Relaxed structures: Li3UO4

In Li3UO4, every U atom was replaced by Sb, Bi or Pu. Each began in the structure of Li3UO4, and the atoms and the lattice relaxed within its symmetry.

Li3UO4 (I4/mmm), spin-polarized, relaxed in PBEsol (VASP):
{"group": "I4/mmm", "cell": {"a": 4.436, "c": 8.381}, "sites": [["Li", "2a", 0, 0, 0], ["Li", "4d", 0, 0.5, 0.25], ["O", "4c", 0, 0.5, 0], ["O", "4e", 0, 0, 0.2607], ["U", "2b", 0, 0, 0.5]]}

Li3UO4 (I4/mmm), spin-polarized, relaxed in r2SCAN (VASP):
{"group": "I4/mmm", "cell": {"a": 4.455, "c": 8.362}, "sites": [["Li", "2a", 0, 0, 0], ["Li", "4d", 0, 0.5, 0.25], ["O", "4c", 0, 0.5, 0], ["O", "4e", 0, 0, 0.2597], ["U", "2b", 0, 0, 0.5]]}

Li3BiO4 (I4/mmm), relaxed in r2SCAN (VASP):
{"group": "I4/mmm", "cell": {"a": 4.321, "c": 8.463}, "sites": [["Bi", "2b", 0, 0, 0.5], ["Li", "2a", 0, 0, 0], ["Li", "4d", 0, 0.5, 0.25], ["O", "4c", 0, 0.5, 0], ["O", "4e", 0, 0, 0.2627]]}

Li3PuO4 (I4/mmm), spin-polarized, relaxed in r2SCAN (VASP):
{"group": "I4/mmm", "cell": {"a": 4.419, "c": 8.301}, "sites": [["Li", "2a", 0, 0, 0], ["Li", "4d", 0, 0.5, 0.25], ["O", "4c", 0, 0.5, 0], ["O", "4e", 0, 0, 0.2623], ["Pu", "2b", 0, 0, 0.5]]}

Li3SbO4 (I4/mmm), held on the lattice of Li3UO4, relaxed in PBEsol (VASP):
{"group": "I4/mmm", "cell": {"a": 4.436, "c": 8.38}, "sites": [["Li", "2a", 0, 0, 0], ["Li", "4d", 0, 0.5, 0.25], ["O", "4c", 0, 0.5, 0], ["O", "4e", 0, 0, 0.2731], ["Sb", "2b", 0, 0, 0.5]]}

Li3SbO4 (I4/mmm), held on the lattice of Li3UO4, relaxed in r2SCAN (VASP):
{"group": "I4/mmm", "cell": {"a": 4.455, "c": 8.362}, "sites": [["Li", "2a", 0, 0, 0], ["Li", "4d", 0, 0.5, 0.25], ["O", "4c", 0, 0.5, 0], ["O", "4e", 0, 0, 0.2742], ["Sb", "2b", 0, 0, 0.5]]}
